Relaxed structures: Y2SSeH2

In Y2SSeH2, every Y atom was replaced by Sc, La or Lu. Each began in the structure of Y2SSeH2, and the atoms and the lattice relaxed within its symmetry.

Y2SSeH2 (P-3m1), relaxed in vdW-DF3-opt2 (Quantum ESPRESSO):
{"group": "P-3m1", "cell": {"a": 3.781, "c": 7.58}, "sites": [["H", "2d", "1/3", "2/3", 0.7442], ["S", "1b", 0, 0, 0.5], ["Se", "1a", 0, 0, 0], ["Y", "2d", "1/3", "2/3", 0.2593]]}

Y2SSeH2 (P-3m1), relaxed in SCAN (GPAW):
{"group": "P-3m1", "cell": {"a": 3.796, "c": 7.622}, "sites": [["H", "2d", "1/3", "2/3", 0.744], ["S", "1b", 0, 0, 0.5], ["Se", "1a", 0, 0, 0], ["Y", "2d", "1/3", "2/3", 0.2589]]}

Sc2SSeH2 (P-3m1), relaxed in PBEsol (VASP):
{"group": "P-3m1", "cell": {"a": 3.508, "c": 7.234}, "sites": [["H", "2d", "1/3", "2/3", 0.7468], ["S", "1b", 0, 0, 0.5], ["Sc", "2d", "1/3", "2/3", 0.2605], ["Se", "1a", 0, 0, 0]]}

Sc2SSeH2 (P-3m1), relaxed in SCAN (GPAW):
{"group": "P-3m1", "cell": {"a": 3.544, "c": 7.331}, "sites": [["H", "2d", "1/3", "2/3", 0.746], ["S", "1b", 0, 0, 0.5], ["Sc", "2d", "1/3", "2/3", 0.2598], ["Se", "1a", 0, 0, 0]]}

La2SSeH2 (P-3m1), relaxed in PBEsol (VASP):
{"group": "P-3m1", "cell": {"a": 4.041, "c": 7.677}, "sites": [["H", "2d", "1/3", "2/3", 0.7418], ["La", "2d", "1/3", "2/3", 0.2593], ["S", "1b", 0, 0, 0.5], ["Se", "1a", 0, 0, 0]]}

La2SSeH2 (P-3m1), relaxed in vdW-DF3-opt2 (Quantum ESPRESSO):
{"group": "P-3m1", "cell": {"a": 4.068, "c": 7.78}, "sites": [["H", "2d", "1/3", "2/3", 0.7416], ["La", "2d", "1/3", "2/3", 0.2592], ["S", "1b", 0, 0, 0.5], ["Se", "1a", 0, 0, 0]]}

Lu2SSeH2 (P-3m1), relaxed in PBEsol (VASP):
{"group": "P-3m1", "cell": {"a": 3.657, "c": 7.438}, "sites": [["H", "2d", "1/3", "2/3", 0.7453], ["Lu", "2d", "1/3", "2/3", 0.2596], ["S", "1b", 0, 0, 0.5], ["Se", "1a", 0, 0, 0]]}

Lu2SSeH2 (P-3m1), relaxed in SCAN (GPAW):
{"group": "P-3m1", "cell": {"a": 3.67, "c": 7.507}, "sites": [["H", "2d", "1/3", "2/3", 0.7447], ["Lu", "2d", "1/3", "2/3", 0.259], ["S", "1b", 0, 0, 0.5], ["Se", "1a", 0, 0, 0]]}

La2SSeH2 (P-3m1), held on the lattice of Y2SSeH2, relaxed in r2SCAN (our DFT code):
{"group": "P-3m1", "cell": {"a": 3.804, "c": 7.635}, "sites": [["H", "2d", "1/3", "2/3", 0.743], ["La", "2d", "1/3", "2/3", 0.2582], ["S", "1b", 0, 0, 0.5], ["Se", "1a", 0, 0, 0]]}

La2SSeH2 (P-3m1), held on the lattice of Y2SSeH2, relaxed in PBEsol (VASP):
{"group": "P-3m1", "cell": {"a": 3.759, "c": 7.505}, "sites": [["H", "2d", "1/3", "2/3", 0.7434], ["La", "2d", "1/3", "2/3", 0.2586], ["S", "1b", 0, 0, 0.5], ["Se", "1a", 0, 0, 0]]}

La2SSeH2 (P-3m1), held on the lattice of Y2SSeH2, relaxed in SCAN (GPAW):
{"group": "P-3m1", "cell": {"a": 3.796, "c": 7.622}, "sites": [["H", "2d", "1/3", "2/3", 0.7432], ["La", "2d", "1/3", "2/3", 0.2582], ["S", "1b", 0, 0, 0.5], ["Se", "1a", 0, 0, 0]]}
